Monoclinic InVS2Se2 from first principles

The starting structure is that of MoS2 (R3m), with Mo replaced by equal parts of In and V and half of the S replaced by Se in one ordered arrangement.

Structure relaxed by PBE+D3(BJ) in the program VASP.

Computing times, on virtual CPUs of a shared server
Method | k-points | One run
PBE+D3(BJ) (VASP) | 10×6×10 | 3.1 min on 8 CPUs
One run is the wall time to compute the 6-atom cell from scratch, at fixed geometry with those k-points, plus any analysis of its bands, orbitals and charges, which differs between methods.

The density of states is a broadened average over interpolated bands, and can be 20% or more from the value at the Fermi level itself. The formation energy's elemental references include the S8 molecule. The spins were started parallel, and another order may lie lower. The k-mesh alone can make changes of about 3% in the density of states, so its trend here is hardly resolved.

data_InVS2Se2
_symmetry_space_group_name_H-M 'Cm'
_symmetry_Int_Tables_number 8
_cell_length_a 11.228
_cell_length_b 3.629
_cell_length_c 6.618
_cell_angle_alpha 90
_cell_angle_beta 104.27
_cell_angle_gamma 90
loop_
_atom_site_label
_atom_site_fract_x
_atom_site_fract_y
_atom_site_fract_z
S1 0.1561 0 0.8024
S2 0.8781 0 0.6033
V1 0.9865 0 0.9673
Se1 0.6082 0 0.2101
Se2 0.3473 0 0.0414
In1 0.5217 0 0.5414

Property | PBE+D3(BJ)
Formation energy (eV/atom) | −0.490
Spin moment per atom (μB) | 0.33
Volume per atom (Å³) | 21.78
Density of states at E_F (states/eV per atom) | 0.26

It has no band gap in PBE+D3(BJ), and the states at the Fermi level are mainly V d.